Relaxed structures: ZrGeO4

The amount of Co in ZrGeO4 was varied, by putting it in place of one Zr atom in cells of 60 and 24 atoms. In each cell the atoms and the lattice relaxed.

Co substituting for Zr in ZrGeO4 (I41/a), 10% Co, spin-polarized, relaxed in HSE06:
{"group": "I-4", "cell": {"a": 10.829, "c": 10.541}, "sites": [["Co", "2b", 0, 0, 0.5], ["Ge", "2a", 0, 0, 0], ["Ge", "2c", 0, 0.5, 0.25], ["Ge", "8g", 0.099, 0.7042, 0.5006], ["Ge", "8g", 0.1002, 0.1993, 0.7487], ["O", "8g", 0.0221, 0.3716, 0.5821], ["O", "8g", 0.0227, 0.8722, 0.6675], ["O", "8g", 0.0251, 0.8305, 0.4229], ["O", "8g", 0.0274, 0.3216, 0.831], ["O", "8g", 0.0683, 0.3755, 0.333], ["O", "8g", 0.0719, 0.8776, 0.9182], ["O", "8g", 0.0772, 0.8258, 0.1699], ["O", "8g", 0.0795, 0.3297, 0.0813], ["O", "8g", 0.2224, 0.2714, 0.6667], ["O", "8g", 0.2234, 0.7721, 0.5829], ["Zr", "2d", 0, 0.5, 0.75], ["Zr", "8g", 0.0985, 0.699, 0.0003], ["Zr", "8g", 0.101, 0.1986, 0.2505]]}

Co substituting for Zr in ZrGeO4 (I41/a), 10% Co, spin-polarized, relaxed in PBEsol:
{"group": "I-4", "cell": {"a": 10.849, "c": 10.528}, "sites": [["Co", "2b", 0, 0, 0.5], ["Ge", "2a", 0, 0, 0], ["Ge", "2c", 0, 0.5, 0.25], ["Ge", "8g", 0.0988, 0.7041, 0.5], ["Ge", "8g", 0.1001, 0.1994, 0.7488], ["O", "8g", 0.023, 0.3716, 0.583], ["O", "8g", 0.0238, 0.871, 0.6666], ["O", "8g", 0.0251, 0.8303, 0.4204], ["O", "8g", 0.0278, 0.3227, 0.8323], ["O", "8g", 0.0683, 0.3748, 0.3341], ["O", "8g", 0.0716, 0.8767, 0.9171], ["O", "8g", 0.0766, 0.8262, 0.1684], ["O", "8g", 0.0783, 0.3297, 0.0825], ["O", "8g", 0.2233, 0.271, 0.6659], ["O", "8g", 0.2242, 0.7721, 0.5834], ["Zr", "2d", 0, 0.5, 0.75], ["Zr", "8g", 0.0985, 0.6989, 0.0002], ["Zr", "8g", 0.1008, 0.1986, 0.2505]]}

Co substituting for Zr in ZrGeO4 (I41/a), 10% Co, spin-polarized, relaxed in r2SCAN:
{"group": "I-4", "cell": {"a": 10.857, "c": 10.588}, "sites": [["Co", "2b", 0, 0, 0.5], ["Ge", "2a", 0, 0, 0], ["Ge", "2c", 0, 0.5, 0.25], ["Ge", "8g", 0.0989, 0.7041, 0.5002], ["Ge", "8g", 0.1002, 0.1995, 0.7489], ["O", "8g", 0.022, 0.3715, 0.5818], ["O", "8g", 0.0227, 0.8716, 0.6683], ["O", "8g", 0.0249, 0.8298, 0.4224], ["O", "8g", 0.0277, 0.3218, 0.8311], ["O", "8g", 0.0685, 0.3758, 0.3328], ["O", "8g", 0.0719, 0.8777, 0.9184], ["O", "8g", 0.0775, 0.8259, 0.1698], ["O", "8g", 0.0795, 0.3296, 0.0812], ["O", "8g", 0.2223, 0.2714, 0.6671], ["O", "8g", 0.2231, 0.7724, 0.5823], ["Zr", "2d", 0, 0.5, 0.75], ["Zr", "8g", 0.0984, 0.6989, 0.0002], ["Zr", "8g", 0.1008, 0.1984, 0.2506]]}

Co substituting for Zr in ZrGeO4 (I41/a), 25% Co, spin-polarized, relaxed in HSE06:
24
Lattice="-2.4073 2.4061 5.2569 -2.4073 2.4061 -5.2569 -4.8198 -4.8174 0" pbc="T T T"
O -6.093 -1.561 -3.511
O -3.486 1.521 -3.434
Co -2.409 -0.001 -2.61
Ge -4.816 2.405 -2.62
O -5.7 -3.737 -1.815
O -3.937 -1.083 -1.815
O -5.67 1.132 -1.75
O -3.962 3.677 -1.75
O -6.349 -1.158 -0.879
O -3.233 1.102 -0.865
Ge -2.419 -2.394 -0.004
Zr -4.816 0.035 0.003
Ge -2.398 2.391 -0.004
Zr -4.815 4.775 0.003
O -5.958 -3.288 0.879
O -3.679 -1.533 0.879
O -5.945 1.581 0.858
O -3.687 3.229 0.858
O -5.952 -0.853 1.746
O -3.738 0.883 1.823
Zr -4.819 -2.41 2.622
Ge -7.226 -0.004 2.616
O -5.696 -1.255 4.378
O -3.992 1.301 4.392

Co substituting for Zr in ZrGeO4 (I41/a), 25% Co, spin-polarized, relaxed in PBEsol:
24
Lattice="-2.4144 2.4132 5.2553 -2.4144 2.4132 -5.2553 -4.8331 -4.8308 0" pbc="T T T"
O -6.117 -1.561 -3.515
O -3.496 1.526 -3.457
Co -2.415 -0.001 -2.613
O -5.715 -3.748 -1.792
O -3.949 -1.085 -1.792
O -5.691 1.13 -1.746
O -3.969 3.694 -1.746
O -6.363 -1.158 -0.889
O -3.259 1.112 -0.871
Ge -2.422 -2.402 -0.004
Zr -4.828 0.033 0.002
Ge -2.409 2.399 -0.004
Zr -4.832 4.792 0.002
O -5.972 -3.298 0.889
O -3.692 -1.535 0.889
O -5.967 1.567 0.868
O -3.693 3.257 0.868
O -5.962 -0.859 1.741
O -3.75 0.885 1.799
Zr -4.832 -2.416 2.622
Ge -7.246 -0.003 2.624
Ge -2.415 -0.001 2.626
O -5.716 -1.262 4.366
O -3.987 1.299 4.384

Co substituting for Zr in ZrGeO4 (I41/a), 25% Co, spin-polarized, relaxed in r2SCAN:
24
Lattice="-2.4151 2.4137 5.2857 -2.4151 2.4137 -5.2857 -4.8338 -4.8311 0" pbc="T T T"
O -6.114 -1.57 -3.523
O -3.498 1.533 -3.457
Co -2.416 -0.001 -2.624
Ge -4.831 2.413 -2.641
O -5.711 -3.747 -1.823
O -3.955 -1.086 -1.823
O -5.681 1.133 -1.768
O -3.981 3.693 -1.768
O -6.372 -1.16 -0.882
O -3.246 1.114 -0.861
Ge -2.425 -2.403 -0.003
Zr -4.828 0.037 0.003
Ge -2.407 2.401 -0.003
Zr -4.834 4.789 0.003
O -5.974 -3.289 0.881
O -3.692 -1.544 0.881
O -5.97 1.579 0.857
O -3.692 3.246 0.857
O -5.967 -0.85 1.763
O -3.749 0.879 1.829
Zr -4.833 -2.416 2.637
Ge -7.248 -0.003 2.636
O -5.709 -1.26 4.404
O -4.001 1.298 4.425
